Relaxed structures: K4Mg4As2BiSb

In K4Mg4As2BiSb, every Mg atom was replaced by Zn, Cd or Sn. Each began in the structure of K4Mg4As2BiSb, and the atoms and the lattice relaxed within its symmetry.

K4Mg4As2BiSb (I4mm), relaxed in r2SCAN:
{"group": "I4mm", "cell": {"a": 6.648, "c": 16.146}, "sites": [["As", "4b", 0, 0.5, 0.4223], ["Bi", "2a", 0, 0, 0.7241], ["K", "2a", 0, 0, 0.0025], ["K", "2a", 0, 0, 0.5003], ["K", "4b", 0, 0.5, 0.1462], ["Mg", "8c", 0.2491, 0.2491, 0.3326], ["Sb", "2a", 0, 0, 0.2286]]}

K4Zn4As2BiSb (I4mm), relaxed in PBEsol:
{"group": "I4mm", "cell": {"a": 6.301, "c": 15.89}, "sites": [["As", "4b", 0, 0.5, 0.4214], ["Bi", "2a", 0, 0, 0.7279], ["K", "2a", 0, 0, 0.4927], ["K", "2a", 0, 0, 0.9929], ["K", "4b", 0, 0.5, 0.1521], ["Sb", "2a", 0, 0, 0.2318], ["Zn", "8c", 0.2475, 0.2475, 0.3327]]}

K4Zn4As2BiSb (I4mm), relaxed in r2SCAN+SOC:
{"group": "I4mm", "cell": {"a": 6.364, "c": 15.978}, "sites": [["As", "4b", 0, 0.5, 0.4207], ["Bi", "2a", 0, 0, 0.7279], ["K", "2a", 0, 0, 0.4928], ["K", "2a", 0, 0, 0.9934], ["K", "4b", 0, 0.5, 0.1519], ["Sb", "2a", 0, 0, 0.2327], ["Zn", "8c", 0.2478, 0.2478, 0.3327]]}

K4Zn4As2BiSb (I4mm), relaxed in HSE06:
{"group": "I4mm", "cell": {"a": 6.335, "c": 16.31}, "sites": [["As", "4b", 0, 0.5, 0.4219], ["Bi", "2a", 0, 0, 0.7284], ["K", "2a", 0, 0, 0.4948], ["K", "2a", 0, 0, 0.9952], ["K", "4b", 0, 0.5, 0.1497], ["Sb", "2a", 0, 0, 0.2323], ["Zn", "8c", 0.2481, 0.2481, 0.3323]]}

K4Cd4As2BiSb (I4mm), relaxed in PBEsol:
{"group": "I4mm", "cell": {"a": 6.581, "c": 16.272}, "sites": [["As", "4b", 0, 0.5, 0.4304], ["Bi", "2a", 0, 0, 0.7183], ["Cd", "8c", 0.249, 0.249, 0.3321], ["K", "2a", 0, 0, 0.4946], ["K", "2a", 0, 0, 0.9966], ["K", "4b", 0, 0.5, 0.1506], ["Sb", "2a", 0, 0, 0.2229]]}

K4Cd4As2BiSb (I4mm), relaxed in r2SCAN+SOC:
{"group": "I4mm", "cell": {"a": 6.663, "c": 16.353}, "sites": [["As", "4b", 0, 0.5, 0.4301], ["Bi", "2a", 0, 0, 0.7179], ["Cd", "8c", 0.2497, 0.2497, 0.3322], ["K", "2a", 0, 0, 0.4945], ["K", "2a", 0, 0, 0.9972], ["K", "4b", 0, 0.5, 0.1502], ["Sb", "2a", 0, 0, 0.2238]]}

K4Sn4As2BiSb (I4mm), unstable to distortion according to a learned potential, relaxed in PBEsol:
{"group": "I4mm", "cell": {"a": 7.547, "c": 14.711}, "sites": [["As", "4b", 0, 0.5, 0.4114], ["Bi", "2a", 0, 0, 0.737], ["K", "2a", 0, 0, 0.4993], ["K", "2a", 0, 0, 0.9903], ["K", "4b", 0, 0.5, 0.1553], ["Sb", "2a", 0, 0, 0.2256], ["Sn", "8c", 0.2409, 0.2409, 0.3343]]}

K4Sn4As2BiSb (I4mm), unstable to distortion according to a learned potential, relaxed in r2SCAN+SOC:
{"group": "I4mm", "cell": {"a": 7.686, "c": 14.598}, "sites": [["As", "4b", 0, 0.5, 0.4083], ["Bi", "2a", 0, 0, 0.7319], ["K", "2a", 0, 0, 0.4939], ["K", "2a", 0, 0, 0.9942], ["K", "4b", 0, 0.5, 0.1556], ["Sb", "2a", 0, 0, 0.2351], ["Sn", "8c", 0.2468, 0.2468, 0.335]]}

K4Sn4As2BiSb (I4mm), unstable to distortion according to a learned potential, relaxed in HSE06:
{"group": "I4mm", "cell": {"a": 7.609, "c": 14.869}, "sites": [["As", "4b", 0, 0.5, 0.4113], ["Bi", "2a", 0, 0, 0.7348], ["K", "2a", 0, 0, 0.4969], ["K", "2a", 0, 0, 0.9935], ["K", "4b", 0, 0.5, 0.1548], ["Sb", "2a", 0, 0, 0.2316], ["Sn", "8c", 0.2447, 0.2447, 0.3335]]}

K4Cd4As2BiSb (I4mm), held on the lattice of K4Mg4As2BiSb, relaxed in r2SCAN:
{"group": "I4mm", "cell": {"a": 6.649, "c": 16.146}, "sites": [["As", "4b", 0, 0.5, 0.4312], ["Bi", "2a", 0, 0, 0.7179], ["Cd", "8c", 0.2493, 0.2493, 0.3323], ["K", "2a", 0, 0, 0.4951], ["K", "2a", 0, 0, 0.9975], ["K", "4b", 0, 0.5, 0.1492], ["Sb", "2a", 0, 0, 0.2226]]}

K4Cd4As2BiSb (I4mm), held on the lattice of K4Mg4As2BiSb, relaxed in PBEsol:
{"group": "I4mm", "cell": {"a": 6.604, "c": 16.071}, "sites": [["As", "4b", 0, 0.5, 0.431], ["Bi", "2a", 0, 0, 0.7178], ["Cd", "8c", 0.249, 0.249, 0.3321], ["K", "2a", 0, 0, 0.4946], ["K", "2a", 0, 0, 0.9969], ["K", "4b", 0, 0.5, 0.1504], ["Sb", "2a", 0, 0, 0.2223]]}

K4Cd4As2BiSb (I4mm), held on the lattice of K4Mg4As2BiSb, relaxed in r2SCAN+SOC:
{"group": "I4mm", "cell": {"a": 6.645, "c": 16.15}, "sites": [["As", "4b", 0, 0.5, 0.4312], ["Bi", "2a", 0, 0, 0.7169], ["Cd", "8c", 0.2498, 0.2498, 0.3323], ["K", "2a", 0, 0, 0.4948], ["K", "2a", 0, 0, 0.9978], ["K", "4b", 0, 0.5, 0.1495], ["Sb", "2a", 0, 0, 0.2228]]}

K4Cd4As2BiSb (I4mm), held on the lattice of K4Mg4As2BiSb, relaxed in HSE06:
{"group": "I4mm", "cell": {"a": 6.649, "c": 16.214}, "sites": [["As", "4b", 0, 0.5, 0.4305], ["Bi", "2a", 0, 0, 0.7184], ["Cd", "8c", 0.2492, 0.2492, 0.3321], ["K", "2a", 0, 0, 0.4961], ["K", "2a", 0, 0, 0.9985], ["K", "4b", 0, 0.5, 0.1488], ["Sb", "2a", 0, 0, 0.223]]}
